Relaxed structures: InAlZnO4

In InAlZnO4, one Al atom in 4 was replaced by Ge or Sn. All runs used one cell of 28 atoms, in which the atoms and the lattice relaxed.

Ge substituting for Al in InAlZnO4 (R3m), 1 in 4, relaxed in PBE (VASP):
{"group": "R3m", "cell": {"a": 6.655, "c": 26.053}, "sites": [["Al", "9b", 0.0037, 0.5018, 0.7868], ["Ge", "3a", 0, 0, 0.7875], ["In", "3a", 0, 0, 0.0047], ["In", "9b", 0.0027, 0.5014, 0.0035], ["O", "3a", 0, 0, 0.1204], ["O", "3a", 0, 0, 0.2946], ["O", "3a", 0, 0, 0.7143], ["O", "3a", 0, 0, 0.8611], ["O", "9b", 0.0003, 0.5002, 0.2955], ["O", "9b", 0.0014, 0.5007, 0.1207], ["O", "9b", 0.1667, 0.3335, 0.1928], ["O", "9b", 0.1673, 0.3347, 0.0479], ["Zn", "3a", 0, 0, 0.2179], ["Zn", "9b", 0.0064, 0.5032, 0.2193]]}

Sn substituting for Al in InAlZnO4 (R3m), 1 in 4, relaxed in PBE (VASP):
{"group": "R3m", "cell": {"a": 6.708, "c": 26.251}, "sites": [["Al", "9b", 0.0014, 0.5007, 0.7864], ["In", "3a", 0, 0, 0.0041], ["In", "9b", 0.0043, 0.5022, 0.0028], ["O", "3a", 0, 0, 0.1204], ["O", "3a", 0, 0, 0.2944], ["O", "3a", 0, 0, 0.7097], ["O", "3a", 0, 0, 0.8676], ["O", "9b", 0.0009, 0.5004, 0.2957], ["O", "9b", 0.0019, 0.5009, 0.7136], ["O", "9b", 0.0021, 0.501, 0.8599], ["O", "9b", 0.0257, 0.5128, 0.1205], ["Sn", "3a", 0, 0, 0.7883], ["Zn", "3a", 0, 0, 0.2175], ["Zn", "9b", 0.0116, 0.5058, 0.2202]]}
